Pb5SnS2Te4 (Pm)

The starting structure is that of PbTe (Fm-3m), with 1/3 of the Te replaced by S and 1/6 of the Pb replaced by Sn in one ordered arrangement.

Method
We optimised the atoms and lattice with plane-wave HSE06 in our DFT code, keeping the symmetry. For comparison we relaxed it with r2SCAN (our DFT code) and the machine-learned potential PET-OMAD-S.

Computing times, on virtual CPUs of a shared AMD EPYC server
Method | k-points | One run
HSE06 (our DFT code) | 2×4×2 | 72 s on 2 CPUs
r2SCAN (our DFT code) | 3×5×2 | 82 s on 1 CPU
GLLB-SC (GPAW) | 3×5×2 | not given
PET-OMAD-S | n/a | under 1 s on 1 CPU
One run is the wall time to compute the 12-atom cell from scratch, at fixed geometry with those k-points, plus any analysis of its bands, orbitals and charges, which differs between methods. Semilocal runs correct the energies, forces and stresses of HSE06 (our DFT code) for a coarse k-mesh, and a single run's time leaves them out.

Spin-orbit coupling is left out of the properties listed below, though the crystal holds Pb and Te. The formation energy's elemental references include the S8 molecule. The HSE06 k-mesh is coarse, which can put its gap about 0.05 eV off. A review of the runs doubts the band gap from PBEsol (GPAW) and LDA (GPAW), as the result may owe much to the strain of another method's geometry.

Structure
The crystal is monoclinic (Pm). Its primitive cell in fractional coordinates:
a, b, c = 7.71, 4.463, 11.044 Å; α, β, γ = 90°, 90.29°, 90°
S 0.9988 0 0.9961
S 0.8521 0.5 0.3146
Sn 0.1375 0.5 0.1722
Te 0.5021 0.5 0.0037
Te 0.6665 0 0.6714
Te 0.1677 0.5 0.6496
Te 0.3294 0 0.3147
Pb 0.3114 0 0.8512
Pb 0.8469 0.5 0.858
Pb 0.9871 0 0.4899
Pb 0.5058 0.5 0.5031
Pb 0.6948 0 0.1754

Properties
Band gap (eV): HSE06 gives 0.80, r2SCAN gives 0.73
Formation energy (eV/atom): HSE06 gives −0.444, r2SCAN gives −0.502, PET-OMAD-S gives −0.400
Volume per atom (Å³): HSE06 gives 31.67, r2SCAN gives 32.05, PET-OMAD-S gives 30.32
Bulk modulus (GPa): PET-OMAD-S gives 44
Harmonic-mean electron mass (m_e): r2SCAN gives 0.180
Shear modulus (GPa): PET-OMAD-S gives 21

PBEsol in our DFT code disagrees on the band gap, giving 0.24 eV. LDA in the program GPAW disagrees on the band gap, giving 0.36 eV.

Stability
The polar vibrations of monochalcogenides of Ge, Sn or Pb are sensitive to the pseudopotential, the basis and, with a narrow gap or none, the k-mesh. Under one functional, two programs can differ on them by tens of cm⁻¹, and even on whether the cell is stable, so a difference between methods needn't come from the functional. At 0 K, HSE06 finds no imaginary vibration at the zone centre.